TaWMo2Si2Ge6 (Imm2)

TaWMo2Si2Ge6 was built from WMoSiGe3 (Amm2; itself made from MoGe2 by substitution) by replacing 50% of the W by Nb in an ordered pattern, then replacing Nb by Ta.

VASP relaxed the cell in r2SCAN, with PBE PAW potentials (Si, Ge_d, Mo_sv, Ta_pv, W_sv), a 500 eV cutoff, Gaussian smearing of 0.1 eV. A copy was also relaxed with PBEsol (VASP) and the machine-learned potential MACE-MPA-0.

Computing times, on virtual CPUs of a shared Intel Xeon server
Method | k-points | One run
r2SCAN (VASP) | 7×7×7 | not given
r2SCAN (GPAW) | 7×7×7 | 4.6 min on 8 CPUs
PBEsol (VASP) | 7×7×7 | not given
v2-sregTM (VASP) | 7×7×7 | not given
MACE-MPA-0 | n/a | under 1 s on 1 CPU
One run is the wall time to compute the 12-atom cell from scratch, at fixed geometry with those k-points, plus any analysis of its bands, orbitals and charges, which differs between methods.

The density of states is a broadened average over interpolated bands, and can be 20% or more from the value at the Fermi level itself.

The crystal is orthorhombic (Imm2). Its primitive cell in extended XYZ format, in Å:
12
Lattice="0 -4.6788 0 4.6773 -2.3394 4.0879 -4.6773 2.3394 4.0879" pbc="T T T"
Si -0.02 0 2.777
Si 0.02 -2.339 6.865
Ge -0.012 0 5.421
Ge 0.012 -2.339 1.333
Ge -2.339 -2.339 2.752
Ge 2.339 -2.339 2.744
Ge -2.339 -2.339 5.43
Ge 2.339 -2.339 5.437
Mo -4.671 -2.339 4.087
Mo -0.006 -2.339 4.087
Ta 2.339 -4.679 4.065
W -2.339 0 4.058

Property | r2SCAN | PBEsol | MACE-MPA-0
Formation energy (eV/atom) | −0.111 | −0.252 | −0.165
Volume per atom (Å³) | 14.91 | 14.75 | 15.19
Bulk modulus (GPa) | n/a | n/a | 169
Density of states within 0.4 eV of E_F (states/eV per atom) | 0.28 | 0.30 | n/a

It has no band gap in r2SCAN.

At 0 K, MACE-MPA-0 finds no imaginary vibration in a supercell of 24 atoms.